Relaxed structures: Rb2Cu2TiS4

In Rb2Cu2TiS4, one Ti atom in 4 was replaced by Zr, Sb or Hf. All runs used one cell of 36 atoms, in which the atoms and the lattice relaxed.

Rb2Cu2TiS4 (P42/mcm), relaxed in r2SCAN+rVV10:
{"group": "P4_2/mcm", "cell": {"a": 5.553, "c": 13.144}, "sites": [["Cu", "4e", 0, 0.5, 0.25], ["Rb", "4j", 0.2617, 0.2617, 0.5], ["S", "8o", 0.24, 0.24, 0.1534], ["Ti", "2b", 0, 0, 0.25]]}

Rb2Cu2TiS4 (P42/mcm), relaxed in HISS:
{"group": "P4_2/mcm", "cell": {"a": 5.638, "c": 13.25}, "sites": [["Cu", "4e", 0, 0.5, 0.25], ["Rb", "4j", 0.2624, 0.2624, 0.5], ["S", "8o", 0.2326, 0.2326, 0.154], ["Ti", "2b", 0, 0, 0.25]]}

Zr substituting for Ti in Rb2Cu2TiS4 (P42/mcm), 1 in 4, relaxed in r2SCAN:
{"group": "I-4m2", "cell": {"a": 7.955, "c": 26.65}, "sites": [["Cu", "8g", 0.2456, 0.2456, 0], ["Cu", "8h", 0.25, 0.25, 0.75], ["Rb", "8i", 0, 0.2602, 0.1258], ["Rb", "8i", 0, 0.2623, 0.626], ["S", "8i", 0, 0.2365, 0.9518], ["S", "8i", 0, 0.2378, 0.2973], ["S", "8i", 0, 0.2383, 0.7973], ["S", "8i", 0, 0.2533, 0.4512], ["Ti", "2a", 0, 0, 0], ["Ti", "4e", 0, 0, 0.2499], ["Zr", "2b", 0, 0, 0.5]]}

Zr substituting for Ti in Rb2Cu2TiS4 (P42/mcm), 1 in 4, relaxed in PBEsol:
{"group": "I-4m2", "cell": {"a": 7.858, "c": 26.272}, "sites": [["Cu", "8g", 0.2459, 0.2459, 0], ["Cu", "8h", 0.25, 0.25, 0.75], ["Rb", "8i", 0, 0.2587, 0.1258], ["Rb", "8i", 0, 0.2608, 0.6259], ["S", "8i", 0, 0.2386, 0.9514], ["S", "8i", 0, 0.2401, 0.2977], ["S", "8i", 0, 0.2407, 0.7977], ["S", "8i", 0, 0.2563, 0.4511], ["Ti", "2a", 0, 0, 0], ["Ti", "4e", 0, 0, 0.2499], ["Zr", "2b", 0, 0, 0.5]]}

Zr substituting for Ti in Rb2Cu2TiS4 (P42/mcm), 1 in 4, relaxed in r2SCAN+rVV10:
{"group": "I-4m2", "cell": {"a": 7.901, "c": 26.347}, "sites": [["Cu", "8g", 0.2457, 0.2457, 0], ["Cu", "8h", 0.25, 0.25, 0.75], ["Rb", "8i", 0, 0.2605, 0.126], ["Rb", "8i", 0, 0.2628, 0.6259], ["S", "8i", 0, 0.2377, 0.9512], ["S", "8i", 0, 0.239, 0.2979], ["S", "8i", 0, 0.2396, 0.7979], ["S", "8i", 0, 0.2548, 0.4507], ["Ti", "2a", 0, 0, 0], ["Ti", "4e", 0, 0, 0.2499], ["Zr", "2b", 0, 0, 0.5]]}

Zr substituting for Ti in Rb2Cu2TiS4 (P42/mcm), 1 in 4, relaxed in HSE06:
{"group": "I-4m2", "cell": {"a": 8.039, "c": 26.758}, "sites": [["Cu", "8g", 0.246, 0.246, 0], ["Cu", "8h", 0.2499, 0.2501, 0.75], ["Rb", "8i", 0, 0.2604, 0.1256], ["Rb", "8i", 0, 0.2617, 0.6262], ["S", "8i", 0, 0.2315, 0.9518], ["S", "8i", 0, 0.2326, 0.2974], ["S", "8i", 0, 0.2333, 0.7976], ["S", "8i", 0, 0.2486, 0.451], ["Ti", "2a", 0, 0, 0], ["Ti", "4e", 0, 0, 0.2498], ["Zr", "2b", 0, 0, 0.5]]}

Zr substituting for Ti in Rb2Cu2TiS4 (P42/mcm), 1 in 4, relaxed in HISS:
{"group": "I-4m2", "cell": {"a": 8.02, "c": 26.598}, "sites": [["Cu", "8g", 0.2461, 0.2461, 0], ["Cu", "8h", 0.2499, 0.2501, 0.75], ["Rb", "8i", 0, 0.2618, 0.1256], ["Rb", "8i", 0, 0.263, 0.6263], ["S", "8i", 0, 0.2305, 0.9517], ["S", "8i", 0, 0.2315, 0.2975], ["S", "8i", 0, 0.2323, 0.7977], ["S", "8i", 0, 0.248, 0.4508], ["Ti", "2a", 0, 0, 0], ["Ti", "4e", 0, 0, 0.2498], ["Zr", "2b", 0, 0, 0.5]]}

Sb substituting for Ti in Rb2Cu2TiS4 (P42/mcm), 1 in 4, spin-polarized, relaxed in r2SCAN:
{"group": "Imm2", "cell": {"a": 7.966, "b": 7.983, "c": 26.58}, "sites": [["Cu", "8e", 0.2351, 0.2477, 0.627], ["Cu", "8e", 0.2499, 0.2498, 0.8763], ["Rb", "4c", 0.2389, 0.5, 0.2528], ["Rb", "4c", 0.2404, 0.5, 0.7504], ["Rb", "4d", 0, 0.254, 0.4991], ["Rb", "4d", 0, 0.2632, 0.001], ["S", "4c", 0.1998, 0.5, 0.5807], ["S", "4c", 0.2359, 0, 0.5797], ["S", "4c", 0.2374, 0, 0.9241], ["S", "4c", 0.2387, 0, 0.4233], ["S", "4d", 0, 0.2315, 0.6784], ["S", "4d", 0, 0.2374, 0.8292], ["S", "4d", 0, 0.2378, 0.3289], ["S", "4d", 0, 0.239, 0.1741], ["Sb", "2a", 0, 0, 0.1168], ["Ti", "2a", 0, 0, 0.376], ["Ti", "2a", 0, 0, 0.6285], ["Ti", "2a", 0, 0, 0.8765]]}

Sb substituting for Ti in Rb2Cu2TiS4 (P42/mcm), 1 in 4, spin-polarized, relaxed in PBEsol:
{"group": "Imm2", "cell": {"a": 7.829, "b": 7.886, "c": 26.267}, "sites": [["Cu", "8e", 0.2381, 0.2497, 0.6273], ["Cu", "8e", 0.2499, 0.2497, 0.8763], ["Rb", "4c", 0.2402, 0.5, 0.2529], ["Rb", "4c", 0.2425, 0.5, 0.75], ["Rb", "4d", 0, 0.2511, 0.4988], ["Rb", "4d", 0, 0.2624, 0.0006], ["S", "4c", 0.1862, 0.5, 0.5813], ["S", "4c", 0.2394, 0, 0.5796], ["S", "4c", 0.2406, 0, 0.9244], ["S", "4c", 0.242, 0, 0.4235], ["S", "4d", 0, 0.2324, 0.6791], ["S", "4d", 0, 0.2395, 0.8287], ["S", "4d", 0, 0.2399, 0.3284], ["S", "4d", 0, 0.2417, 0.1748], ["Sb", "2a", 0, 0, 0.1156], ["Ti", "2a", 0, 0, 0.3758], ["Ti", "2a", 0, 0, 0.6284], ["Ti", "2a", 0, 0, 0.8764]]}

Sb substituting for Ti in Rb2Cu2TiS4 (P42/mcm), 1 in 4, spin-polarized, relaxed in r2SCAN+rVV10:
{"group": "Imm2", "cell": {"a": 7.894, "b": 7.918, "c": 26.327}, "sites": [["Cu", "8e", 0.2372, 0.2487, 0.6271], ["Cu", "8e", 0.2498, 0.2498, 0.8763], ["Rb", "4c", 0.2382, 0.5, 0.2528], ["Rb", "4c", 0.2399, 0.5, 0.7506], ["Rb", "4d", 0, 0.2531, 0.4987], ["Rb", "4d", 0, 0.2626, 0.0013], ["S", "4c", 0.1975, 0.5, 0.5799], ["S", "4c", 0.2379, 0, 0.5792], ["S", "4c", 0.239, 0, 0.9246], ["S", "4c", 0.2405, 0, 0.4238], ["S", "4d", 0, 0.2328, 0.6788], ["S", "4d", 0, 0.2388, 0.8285], ["S", "4d", 0, 0.2392, 0.3283], ["S", "4d", 0, 0.2409, 0.1752], ["Sb", "2a", 0, 0, 0.117], ["Ti", "2a", 0, 0, 0.3759], ["Ti", "2a", 0, 0, 0.6283], ["Ti", "2a", 0, 0, 0.8764]]}

Hf substituting for Ti in Rb2Cu2TiS4 (P42/mcm), 1 in 4, relaxed in r2SCAN:
{"group": "I-4m2", "cell": {"a": 7.948, "c": 26.647}, "sites": [["Cu", "8g", 0.2458, 0.2458, 0], ["Cu", "8h", 0.25, 0.25, 0.25], ["Hf", "2b", 0, 0, 0.5], ["Rb", "8i", 0, 0.2602, 0.1257], ["Rb", "8i", 0, 0.2623, 0.6259], ["S", "8i", 0, 0.2369, 0.9519], ["S", "8i", 0, 0.2379, 0.2974], ["S", "8i", 0, 0.2383, 0.7974], ["S", "8i", 0, 0.2499, 0.4512], ["Ti", "2a", 0, 0, 0], ["Ti", "4e", 0, 0, 0.2499]]}

Hf substituting for Ti in Rb2Cu2TiS4 (P42/mcm), 1 in 4, relaxed in PBEsol:
{"group": "I-4m2", "cell": {"a": 7.852, "c": 26.273}, "sites": [["Cu", "8g", 0.246, 0.246, 0], ["Cu", "8h", 0.25, 0.25, 0.25], ["Hf", "2b", 0, 0, 0.5], ["Rb", "8i", 0, 0.2586, 0.1257], ["Rb", "8i", 0, 0.2609, 0.6259], ["S", "8i", 0, 0.239, 0.9515], ["S", "8i", 0, 0.2403, 0.2977], ["S", "8i", 0, 0.2407, 0.7977], ["S", "8i", 0, 0.2532, 0.451], ["Ti", "2a", 0, 0, 0], ["Ti", "4e", 0, 0, 0.25]]}

Hf substituting for Ti in Rb2Cu2TiS4 (P42/mcm), 1 in 4, relaxed in r2SCAN+rVV10:
{"group": "I-4m2", "cell": {"a": 7.892, "c": 26.348}, "sites": [["Cu", "8g", 0.2461, 0.2461, 0], ["Cu", "8h", 0.25, 0.25, 0.25], ["Hf", "2b", 0, 0, 0.5], ["Rb", "8i", 0, 0.2605, 0.1258], ["Rb", "8i", 0, 0.2628, 0.6258], ["S", "8i", 0, 0.2382, 0.9513], ["S", "8i", 0, 0.2392, 0.298], ["S", "8i", 0, 0.2396, 0.7979], ["S", "8i", 0, 0.2514, 0.4506], ["Ti", "2a", 0, 0, 0], ["Ti", "4e", 0, 0, 0.25]]}

Hf substituting for Ti in Rb2Cu2TiS4 (P42/mcm), 1 in 4, relaxed in HSE06:
{"group": "I-4m2", "cell": {"a": 8.035, "c": 26.754}, "sites": [["Cu", "8g", 0.2459, 0.2459, 0], ["Cu", "8h", 0.2499, 0.2501, 0.75], ["Hf", "2b", 0, 0, 0.5], ["Rb", "8i", 0, 0.2603, 0.1255], ["Rb", "8i", 0, 0.2617, 0.6262], ["S", "8i", 0, 0.2317, 0.9518], ["S", "8i", 0, 0.2327, 0.2974], ["S", "8i", 0, 0.2333, 0.7976], ["S", "8i", 0, 0.2464, 0.451], ["Ti", "2a", 0, 0, 0], ["Ti", "4e", 0, 0, 0.2498]]}

Hf substituting for Ti in Rb2Cu2TiS4 (P42/mcm), 1 in 4, relaxed in HISS:
{"group": "I-4m2", "cell": {"a": 8.017, "c": 26.593}, "sites": [["Cu", "8g", 0.2461, 0.2461, 0], ["Cu", "8h", 0.2499, 0.2501, 0.75], ["Hf", "2b", 0, 0, 0.5], ["Rb", "8i", 0, 0.2618, 0.1255], ["Rb", "8i", 0, 0.2631, 0.6262], ["S", "8i", 0, 0.2307, 0.9517], ["S", "8i", 0, 0.2316, 0.2975], ["S", "8i", 0, 0.2323, 0.7977], ["S", "8i", 0, 0.2457, 0.4508], ["Ti", "2a", 0, 0, 0], ["Ti", "4e", 0, 0, 0.2498]]}
